Relaxed structures: MnAl2Te4

Biaxial strain was applied to MnAl2Te4 in the (001) plane. Positive strain is tensile. Indices refer to the conventional cell of the ordered crystal (Fmm2). The atoms and the rest of the lattice relaxed, so that the only stress is the imposed one.

MnAl2Te4 (Fmm2), spin-polarized, relaxed in PBEsol (GPAW):
{"group": "Fmm2", "cell": {"a": 8.311, "b": 8.331, "c": 12.188}, "sites": [["Al", "8b", 0.25, 0.25, 0.25], ["Mn", "4a", 0, 0, 0.0004], ["Te", "8c", 0, 0.2288, 0.6171], ["Te", "8d", 0.2293, 0, 0.3826]]}

MnAl2Te4 (Fmm2), -0.8% biaxial strain in the (001) plane, spin-polarized, relaxed in PBEsol (GPAW):
{"group": "Fmm2", "cell": {"a": 8.246, "b": 8.271, "c": 12.281}, "sites": [["Al", "8b", 0.25, 0.25, 0.25], ["Mn", "4a", 0, 0, 0.0005], ["Te", "8c", 0, 0.2283, 0.6173], ["Te", "8d", 0.2288, 0, 0.3825]]}

MnAl2Te4 (Fmm2), -1.6% biaxial strain in the (001) plane, spin-polarized, relaxed in PBEsol (GPAW):
{"group": "Fmm2", "cell": {"a": 8.18, "b": 8.205, "c": 12.383}, "sites": [["Al", "8b", 0.25, 0.25, 0.25], ["Mn", "4a", 0, 0, 0.0005], ["Te", "8c", 0, 0.2278, 0.6174], ["Te", "8d", 0.2283, 0, 0.3823]]}

MnAl2Te4 (Fmm2), -2.4% biaxial strain in the (001) plane, spin-polarized, relaxed in PBEsol (GPAW):
{"group": "Fmm2", "cell": {"a": 8.113, "b": 8.138, "c": 12.483}, "sites": [["Al", "8b", 0.25, 0.25, 0.25], ["Mn", "4a", 0, 0, 0.0005], ["Te", "8c", 0, 0.2273, 0.6176], ["Te", "8d", 0.2278, 0, 0.3822]]}

MnAl2Te4 (Fmm2), -2.4% biaxial strain in the (001) plane, other dimensions held, spin-polarized, relaxed in PBEsol (GPAW):
{"group": "Fmm2", "cell": {"a": 8.113, "b": 8.138, "c": 12.173}, "sites": [["Al", "8b", 0.25, 0.25, 0.25], ["Mn", "4a", 0, 0, 0.0006], ["Te", "8c", 0, 0.2247, 0.6154], ["Te", "8d", 0.2253, 0, 0.3843]]}
